Crystal record: Mn4Al3Zn (Im-3m)

Mn4Al3Zn was modelled from MnAl (Pm-3m) by replacing 25% of the Al by Zn in an ordered pattern.

Method
VASP relaxed the cell in PBEsol, with PBE PAW potentials (Al, Mn_pv, Zn), a 500 eV cutoff, Gaussian smearing of 0.1 eV.

Computing times, on virtual CPUs of a shared Intel Xeon server
Method | k-points | One run
PBEsol (VASP) | 9×9×9 | not given
RPA@PBEsol (VASP) | n/a | not given
PBEsol+DMFT (w2dynamics) | 14×14×14 | 9.1 min on 8 CPUs
One run is the wall time to compute the 8-atom cell from scratch, at fixed geometry with those k-points, plus any analysis of its bands, orbitals and charges, which differs between methods. The RPA's time for a cell covers about twenty starts of its program, on the primitive cell and several k-meshes, which count as one run. DMFT's k-points and times are for primitive cells, which can have fewer atoms, and one run covers its bands and all the iterations of its loop.

A machine-learned potential finds that this structure, once disturbed, distorts and gains at least 44 meV per atom. The formation energy's elemental references include antiferromagnetic fcc Mn. The orbital moments come from the runs for the magnetic anisotropy, which add spin-orbit coupling to each method's collinear density on a finer k-mesh than the one listed (in the first method, 11×11×11), with the spins along a cube axis. The element is Mn. Such a moment is a mean over its atoms, is positive along an atom's spin, and counts only what lies near the atom, in a way that differs between programs. In tests, PBEsol's were about right for Ni, but 25 to 40% below the measured ones for Fe and Co. Bulk Mn4Al3Zn was computed with parallel spins. At its relaxed geometry under PBEsol, the lower of two antiparallel starts ends about 45 meV per magnetic atom higher, and no other order was tried.

Structure
The crystal is cubic (Im-3m). Its primitive cell in POSCAR format:
Mn4Al3Zn
1.0
2.9196 2.9196 2.9196
-2.9196 2.9196 -2.9196
-2.9196 2.9196 2.9196
Zn Al Mn
1 3 4
Direct
0.5 0 0
0.5 0.5 0.5
0 0 0.5
0 0.5 0
0 0 0
0 0.5 0.5
0.5 0 0.5
0.5 0.5 0

Properties
Property | PBEsol
Formation energy (eV/atom) | −0.132
Spin moment per atom (μB) | 1.04
Volume per atom (Å³) | 12.44
Orbital moment of the most magnetic element (μB) | 0.035

It has no band gap in PBEsol, and the states at the Fermi level are mainly Mn d. Dynamical mean-field theory (PBEsol+DMFT in w2dynamics; U = 6 eV and J = 0.76 eV on Mn d) describes the paramagnet at 600 K. Such results depend on U and J. The paramagnet is a bad metal, in which d electrons of Mn scatter too strongly to form quasiparticles, so it has no mass enhancement. It has unscreened d moments of up to 2.2 μB.

Stability
At 0 K, PBEsol finds almost no stiffness against one strain. The RPA's numerical error is about 5 meV per atom in a crystal with a clear gap and 15 in one without (40 in a magnetic metal), or at times three times that, so it doesn't resolve smaller differences. Its formation energies count from magnetic elements whose own energies can be 0.1 to 0.2 eV per atom off. In RPA@PBEsol (VASP), at the PBEsol geometry and so with some strain energy, this crystal's formation energy from the elements is −0.145 eV/atom.